Relaxed structures: Bi3SbTe6

One point defect at a time was put into a sheet of Bi3SbTe6: Te vacancy (site 1 of 6); Bi vacancy (site 1 of 3); Sb-on-Bi antisite (site 1 of 3). The perfect cell has 20 atoms. Its lattice was held, and the atoms relaxed.

A neutral Te vacancy (site 1 of 6) in a sheet of Bi3SbTe6, 20-atom cell, relaxed in PBE (VASP):
19
Lattice="8.7939 0 0 -4.397 7.6289 0 0 0 20.4922" pbc="T T F"
Te 4.397 2.529 6.489
Te 0 2.597 6.497
Te -2.171 6.383 6.494
Te 2.171 6.383 6.494
Bi 4.397 5.027 8.145
Bi 2.141 1.273 8.215
Bi 6.653 1.273 8.215
Bi 0 5.133 8.316
Te 4.397 0.05 10.289
Te 2.211 3.834 10.29
Te 6.583 3.834 10.29
Te 0 0.005 10.394
Sb 0 2.381 12.111
Sb 4.397 2.645 12.412
Bi -1.908 6.298 12.369
Bi 1.908 6.298 12.369
Te 2.192 1.311 13.932
Te 6.602 1.311 13.932
Te 4.397 5.083 13.993

A neutral Bi vacancy (site 1 of 3) in a sheet of Bi3SbTe6, 20-atom cell, spin-polarized, relaxed in PBE (VASP) (doubtful: the cell, or its vacuum, may be too small for this result):
19
Lattice="8.7939 0 0 -4.397 7.6289 0 0 0 20.4922" pbc="T T F"
Te -2.198 6.198 6.446
Te 0.038 2.355 6.487
Te 4.359 2.355 6.487
Te 2.198 6.165 6.466
Bi 6.595 1.16 8.069
Bi -0.075 4.963 8.165
Bi 4.472 4.963 8.165
Bi 2.198 1.055 8.419
Te 6.595 3.623 10.266
Te 0.014 7.431 10.316
Te 4.383 7.431 10.316
Te 2.198 3.569 10.365
Bi -2.198 6.298 12.082
Sb 0.152 2.59 12.287
Sb 4.245 2.59 12.287
Te 2.198 1.171 13.925
Te 0.49 4.923 13.918
Te 3.907 4.923 13.918
Te 6.595 3.806 14.6

A neutral Sb-on-Bi antisite (site 1 of 3) in a sheet of Bi3SbTe6, 20-atom cell, relaxed in PBE (VASP):
20
Lattice="8.7939 0 0 -4.397 7.6289 0 0 0 20.4922" pbc="T T F"
Te 0.011 2.553 6.489
Te 4.386 2.553 6.489
Te 2.198 6.348 6.489
Te -2.198 6.361 6.508
Bi 6.595 1.273 8.181
Bi 2.198 1.269 8.253
Bi -0.003 5.09 8.253
Bi 4.4 5.09 8.253
Te 4.416 0.011 10.306
Te 8.775 0.011 10.306
Te 2.198 3.815 10.331
Te 6.595 3.793 10.306
Sb 0.012 2.548 12.304
Sb 4.385 2.548 12.304
Sb 2.198 6.34 12.303
Bi -2.198 6.355 12.282
Te 2.198 1.34 13.986
Te 6.595 1.269 13.958
Te 0.062 5.047 13.986
Te 4.335 5.047 13.986
